Crystal record: MoW2Al (Fm-3m)

MoW2Al was derived from MoRu2Al (Fm-3m; itself made from NbRu2Al by substitution) by replacing Ru by W.

Method
The geometry is from PBEsol (VASP, 450 eV cutoff) under symmetry constraints. Values from the machine-learned potential PET-OMAD-S and LDA (GPAW) follow a separate relaxation.

Computing times, on virtual CPUs of a shared Intel Xeon server
Method | k-points | One run
PBEsol (VASP) | 10×10×10 | not given
LDA (GPAW) | 10×10×10 | 48 s on 2 CPUs
SCAN (VASP) | 10×10×10 | not given
PET-OMAD-S | n/a | under 1 s on 1 CPU
One run is the wall time to compute the 4-atom cell from scratch, at fixed geometry with those k-points, plus any analysis of its bands, orbitals and charges, which differs between methods.

The thermal expansion is from quasi-harmonic theory to first order, for the perfect crystal. Against 85 measured crystals, PBEsol's mean coefficient was typically 8% off in insulators and 12% in metals, mostly too low, and one time in ten a quarter off or more. The phonons were computed in supercells, with k-meshes of their own and a smearing of 0.3 eV. The heat capacity is that of harmonic phonons and any free electrons at the static lattice, with the work of expansion. Against 97 measured crystals, PBEsol's heat capacity was typically 1.5% off, and one time in ten 5% or more.

Properties
Method | Formation energy (eV/atom) | Volume per atom (Å³) | Mean linear thermal expansion coefficient at 300 K (10⁻⁶/K) | Heat capacity at constant pressure at 300 K (J/(K·mol of atoms))
PBEsol | 0.156 | 15.23 | 7.17 | 24.0
PET-OMAD-S | 0.203 | 15.23 | n/a | n/a
LDA | 0.157 | 14.90 | n/a | n/a

It has no band gap in PBEsol, and the states at the Fermi level are mainly W d.

Stability
At 0 K, PBEsol finds no imaginary vibration at the zone centre, though PET-OMAD-S finds it unstable against strain. In PBEsol it is unstable against its elements.

Structure
The crystal is cubic, Fm-3m (No. 225), with a = 6.247 Å. Its sites are Al 4a (0, 0, 0); Mo 4b (0, 0, 1/2); W 8c (1/4, 1/4, 1/4).